Relaxed structures: Pt2B

In Pt2B, one Pt atom in 16 was replaced by Li, Ga or Pb. All runs used one cell of 24 atoms, in which the atoms and the lattice relaxed.

Pt2B (P63/mmc), relaxed in HSE12s+SOC:
{"group": "P6_3/mmc", "cell": {"a": 2.907, "c": 10.312}, "sites": [["B", "2d", "1/3", "2/3", 0.75], ["Pt", "4f", "1/3", "2/3", 0.1165]]}

Li substituting for Pt in Pt2B (P63/mmc), 1 in 16, relaxed in r2SCAN:
{"group": "P3m1", "cell": {"a": 5.87, "c": 10.273}, "sites": [["B", "1a", 0, 0, 0.252], ["B", "1c", "2/3", "1/3", 0.7534], ["B", "3d", 0.1768, 0.3536, 0.7536], ["B", "3d", 0.5014, 0.0028, 0.2516], ["Li", "1a", 0, 0, 0.5919], ["Pt", "1a", 0, 0, 0.8475], ["Pt", "1c", "2/3", "1/3", 0.1206], ["Pt", "1c", "2/3", "1/3", 0.3886], ["Pt", "3d", 0.1673, 0.3346, 0.1165], ["Pt", "3d", 0.1685, 0.337, 0.3857], ["Pt", "3d", 0.5005, 0.001, 0.6183], ["Pt", "3d", 0.5017, 0.0033, 0.8896]]}

Li substituting for Pt in Pt2B (P63/mmc), 1 in 16, relaxed in PBEsol:
{"group": "P3m1", "cell": {"a": 5.807, "c": 10.273}, "sites": [["B", "1a", 0, 0, 0.2526], ["B", "1c", "2/3", "1/3", 0.7527], ["B", "3d", 0.1754, 0.3508, 0.7529], ["B", "3d", 0.5009, 0.0019, 0.2512], ["Li", "1a", 0, 0, 0.5936], ["Pt", "1a", 0, 0, 0.8538], ["Pt", "1c", "2/3", "1/3", 0.1189], ["Pt", "1c", "2/3", "1/3", 0.3883], ["Pt", "3d", 0.1666, 0.3333, 0.1155], ["Pt", "3d", 0.1684, 0.3368, 0.3868], ["Pt", "3d", 0.5004, 0.0007, 0.6172], ["Pt", "3d", 0.5013, 0.0027, 0.8898]]}

Li substituting for Pt in Pt2B (P63/mmc), 1 in 16, relaxed in HSE06:
{"group": "P3m1", "cell": {"a": 5.839, "c": 10.278}, "sites": [["B", "1a", 0, 0, 0.252], ["B", "1c", "2/3", "1/3", 0.7545], ["B", "3d", 0.1771, 0.3541, 0.7535], ["B", "3d", 0.5017, 0.0034, 0.2517], ["Li", "1a", 0, 0, 0.5919], ["Pt", "1a", 0, 0, 0.8476], ["Pt", "1c", "2/3", "1/3", 0.121], ["Pt", "1c", "2/3", "1/3", 0.3882], ["Pt", "3d", 0.1673, 0.3346, 0.1166], ["Pt", "3d", 0.1684, 0.3368, 0.3854], ["Pt", "3d", 0.5005, 0.001, 0.6187], ["Pt", "3d", 0.5016, 0.0033, 0.8891]]}

Li substituting for Pt in Pt2B (P63/mmc), 1 in 16, relaxed in HSE12s+SOC:
{"group": "P3m1", "cell": {"a": 5.823, "c": 10.253}, "sites": [["B", "1a", 0, 0, 0.2519], ["B", "1c", "2/3", "1/3", 0.7532], ["B", "3d", 0.1766, 0.3531, 0.7535], ["B", "3d", 0.5018, 0.0036, 0.2517], ["Li", "1a", 0, 0, 0.5921], ["Pt", "1a", 0, 0, 0.8502], ["Pt", "1c", "2/3", "1/3", 0.1208], ["Pt", "1c", "2/3", "1/3", 0.3882], ["Pt", "3d", 0.1672, 0.3344, 0.1167], ["Pt", "3d", 0.1685, 0.337, 0.3853], ["Pt", "3d", 0.5003, 0.0007, 0.6186], ["Pt", "3d", 0.5016, 0.0031, 0.8888]]}

Ga substituting for Pt in Pt2B (P63/mmc), 1 in 16, relaxed in r2SCAN:
{"group": "P3m1", "cell": {"a": 5.947, "c": 10.139}, "sites": [["B", "1a", 0, 0, 0.2457], ["B", "1c", "2/3", "1/3", 0.753], ["B", "3d", 0.1812, 0.3625, 0.757], ["B", "3d", 0.5017, 0.0033, 0.2508], ["Ga", "1a", 0, 0, 0.5861], ["Pt", "1a", 0, 0, 0.8436], ["Pt", "1c", "2/3", "1/3", 0.1194], ["Pt", "1c", "2/3", "1/3", 0.3853], ["Pt", "3d", 0.1661, 0.3322, 0.3874], ["Pt", "3d", 0.1679, 0.3357, 0.1186], ["Pt", "3d", 0.5005, 0.0009, 0.6187], ["Pt", "3d", 0.5026, 0.0052, 0.8898]]}

Ga substituting for Pt in Pt2B (P63/mmc), 1 in 16, relaxed in PBEsol:
{"group": "P3m1", "cell": {"a": 5.888, "c": 10.129}, "sites": [["B", "1a", 0, 0, 0.2472], ["B", "1c", "2/3", "1/3", 0.7528], ["B", "3d", 0.18, 0.36, 0.7563], ["B", "3d", 0.5014, 0.0028, 0.2507], ["Ga", "1a", 0, 0, 0.5888], ["Pt", "1a", 0, 0, 0.8496], ["Pt", "1c", "2/3", "1/3", 0.1187], ["Pt", "1c", "2/3", "1/3", 0.3861], ["Pt", "3d", 0.1666, 0.3331, 0.3873], ["Pt", "3d", 0.1672, 0.3345, 0.117], ["Pt", "3d", 0.5004, 0.0008, 0.6177], ["Pt", "3d", 0.5022, 0.0045, 0.8899]]}

Ga substituting for Pt in Pt2B (P63/mmc), 1 in 16, relaxed in HSE06:
{"group": "P3m1", "cell": {"a": 5.912, "c": 10.153}, "sites": [["B", "1a", 0, 0, 0.2461], ["B", "1c", "2/3", "1/3", 0.7539], ["B", "3d", 0.1818, 0.3636, 0.7572], ["B", "3d", 0.5019, 0.0038, 0.2501], ["Ga", "1a", 0, 0, 0.5872], ["Pt", "1a", 0, 0, 0.844], ["Pt", "1c", "2/3", "1/3", 0.1195], ["Pt", "1c", "2/3", "1/3", 0.3845], ["Pt", "3d", 0.1662, 0.3325, 0.387], ["Pt", "3d", 0.1677, 0.3354, 0.119], ["Pt", "3d", 0.5005, 0.001, 0.6189], ["Pt", "3d", 0.5024, 0.0048, 0.8894]]}

Ga substituting for Pt in Pt2B (P63/mmc), 1 in 16, relaxed in HSE12s+SOC:
{"group": "P3m1", "cell": {"a": 5.894, "c": 10.129}, "sites": [["B", "1a", 0, 0, 0.2466], ["B", "1c", "2/3", "1/3", 0.7534], ["B", "3d", 0.1812, 0.3624, 0.7568], ["B", "3d", 0.5018, 0.0035, 0.2504], ["Ga", "1a", 0, 0, 0.5879], ["Pt", "1a", 0, 0, 0.846], ["Pt", "1c", "2/3", "1/3", 0.119], ["Pt", "1c", "2/3", "1/3", 0.3845], ["Pt", "3d", 0.1662, 0.3323, 0.3869], ["Pt", "3d", 0.1676, 0.3352, 0.1188], ["Pt", "3d", 0.5003, 0.0007, 0.6188], ["Pt", "3d", 0.5024, 0.0049, 0.889]]}

Pb substituting for Pt in Pt2B (P63/mmc), 1 in 16, relaxed in r2SCAN:
{"group": "P3m1", "cell": {"a": 6.018, "c": 10.198}, "sites": [["B", "1a", 0, 0, 0.2395], ["B", "1c", "2/3", "1/3", 0.7502], ["B", "3d", 0.1836, 0.3673, 0.7691], ["B", "3d", 0.5018, 0.0037, 0.2457], ["Pb", "1a", 0, 0, 0.5856], ["Pt", "1a", 0, 0, 0.8579], ["Pt", "1c", "2/3", "1/3", 0.1217], ["Pt", "1c", "2/3", "1/3", 0.3865], ["Pt", "3d", 0.003, 0.5015, 0.6222], ["Pt", "3d", 0.1668, 0.3336, 0.1144], ["Pt", "3d", 0.1709, 0.3418, 0.3777], ["Pt", "3d", 0.5056, 0.0112, 0.8905]]}

Pb substituting for Pt in Pt2B (P63/mmc), 1 in 16, relaxed in PBEsol:
{"group": "P3m1", "cell": {"a": 5.957, "c": 10.186}, "sites": [["B", "1a", 0, 0, 0.242], ["B", "1c", "2/3", "1/3", 0.7506], ["B", "3d", 0.183, 0.3661, 0.7671], ["B", "3d", 0.5019, 0.0037, 0.2461], ["Pb", "1a", 0, 0, 0.5876], ["Pt", "1a", 0, 0, 0.8614], ["Pt", "1c", "2/3", "1/3", 0.1204], ["Pt", "1c", "2/3", "1/3", 0.3867], ["Pt", "3d", 0.0024, 0.5012, 0.621], ["Pt", "3d", 0.1664, 0.3329, 0.1138], ["Pt", "3d", 0.1707, 0.3414, 0.3784], ["Pt", "3d", 0.505, 0.0099, 0.8907]]}

Pb substituting for Pt in Pt2B (P63/mmc), 1 in 16, relaxed in HSE06:
{"group": "P3m1", "cell": {"a": 5.977, "c": 10.217}, "sites": [["B", "1a", 0, 0, 0.2391], ["B", "1c", "2/3", "1/3", 0.7528], ["B", "3d", 0.1844, 0.3688, 0.7676], ["B", "3d", 0.5018, 0.0036, 0.2456], ["Pb", "1a", 0, 0, 0.5865], ["Pt", "1a", 0, 0, 0.8565], ["Pt", "1c", "2/3", "1/3", 0.1216], ["Pt", "1c", "2/3", "1/3", 0.3852], ["Pt", "3d", 0.0017, 0.5008, 0.6226], ["Pt", "3d", 0.1669, 0.3337, 0.1155], ["Pt", "3d", 0.1701, 0.3401, 0.3781], ["Pt", "3d", 0.5047, 0.0095, 0.8901]]}

Pb substituting for Pt in Pt2B (P63/mmc), 1 in 16, relaxed in HSE12s+SOC:
{"group": "P3m1", "cell": {"a": 5.957, "c": 10.197}, "sites": [["B", "1a", 0, 0, 0.2394], ["B", "1c", "2/3", "1/3", 0.7525], ["B", "3d", 0.1842, 0.3685, 0.7668], ["B", "3d", 0.502, 0.004, 0.2462], ["Pb", "1a", 0, 0, 0.5872], ["Pt", "1a", 0, 0, 0.8574], ["Pt", "1c", "2/3", "1/3", 0.1206], ["Pt", "1c", "2/3", "1/3", 0.3844], ["Pt", "3d", 0.0018, 0.5009, 0.6225], ["Pt", "3d", 0.167, 0.334, 0.1157], ["Pt", "3d", 0.1698, 0.3396, 0.3786], ["Pt", "3d", 0.5047, 0.0095, 0.8898]]}
